Relaxed structures: In8TeSSe6

In In8TeSSe6, one Se atom in 12 (site 1 of 2) was replaced by As or Bi. All runs used one cell of 32 atoms, in which the atoms and the lattice relaxed.

In8TeSSe6 (R3m), relaxed in r2SCAN+D3(BJ):
{"group": "R3m", "cell": {"a": 8.079, "c": 25.568}, "sites": [["In", "3a", 0, 0, 0.39], ["In", "3a", 0, 0, 0.4988], ["In", "9b", 0.0028, 0.5014, 0.3878], ["In", "9b", 0.1691, 0.3382, 0.8301], ["S", "3a", 0, 0, 0.6789], ["Se", "9b", 0.0016, 0.5008, 0.8801], ["Se", "9b", 0.1682, 0.3363, 0.0062], ["Te", "3a", 0, 0, 0.8887]]}

As substituting for Se (site 1 of 2) in In8TeSSe6 (R3m), 1 in 12, relaxed in r2SCAN+D3(BJ):
32
Lattice="-4.0614 -7.0471 -0.0094 -4.0723 7.0534 0 -0.022 4.6896 -16.6679" pbc="T T T"
Te -4.047 -2.337 -13.872
As -6.077 1.194 -13.821
Se -2.044 1.168 -13.664
Se -4.083 4.699 -13.664
In -3.982 7.106 -12.578
In -4.153 0.097 -12.501
In -6.065 3.408 -12.501
In -2.075 3.504 -12.471
In -4.078 7.05 -9.77
In -4.068 -0.035 -9.709
In -6.137 3.548 -9.709
In -2.02 3.536 -9.685
S -4.074 -2.352 -8.611
Se -6.122 1.168 -8.495
Se -2.022 1.16 -8.48
Se -4.079 4.722 -8.48
Te -4.078 2.348 -5.569
Se -4.073 -4.716 -5.364
Se -6.121 -1.17 -5.364
Se -2.03 -1.172 -5.359
In -4.077 -2.354 -4.162
In -2.013 1.15 -4.095
In -6.148 1.153 -4.101
In -4.083 4.735 -4.095
In -4.077 -2.354 -1.373
In -6.101 1.18 -1.308
In -2.069 1.177 -1.306
In -4.088 4.673 -1.306
S -4.085 2.344 -0.254
Se -4.083 -4.68 -0.106
Se -6.095 -1.196 -0.106
Se -2.065 -1.192 -0.097

As substituting for Se (site 1 of 2) in In8TeSSe6 (R3m), 1 in 12, relaxed in PBE+D3(BJ):
32
Lattice="-4.0729 -7.0669 -0.01 -4.0837 7.0732 0 -0.0237 4.7018 -16.3985" pbc="T T T"
Te -4.058 -2.343 -13.696
As -6.089 1.2 -13.707
Se -2.058 1.17 -13.511
Se -4.099 4.706 -13.511
In -3.985 7.13 -12.425
In -4.18 0.108 -12.318
In -6.081 3.399 -12.318
In -2.087 3.51 -12.288
In -4.091 7.069 -9.606
In -4.083 -0.037 -9.521
In -2.029 3.544 -9.493
In -6.158 3.555 -9.521
S -4.089 -2.361 -8.404
Se -6.147 1.167 -8.289
Se -2.026 1.158 -8.278
Se -4.094 4.74 -8.278
Te -4.088 2.356 -5.536
Se -4.083 -4.733 -5.35
Se -6.14 -1.169 -5.35
Se -2.03 -1.172 -5.343
In -4.087 -2.36 -4.137
In -6.166 1.156 -4.054
In -2.014 1.153 -4.049
In -4.092 4.752 -4.049
In -4.085 -2.358 -1.338
In -6.119 1.183 -1.252
In -2.074 1.179 -1.252
In -4.099 4.688 -1.252
S -4.094 2.352 -0.185
Se -4.096 -4.687 -0.034
Se -6.107 -1.204 -0.034
Se -2.073 -1.197 -0.024
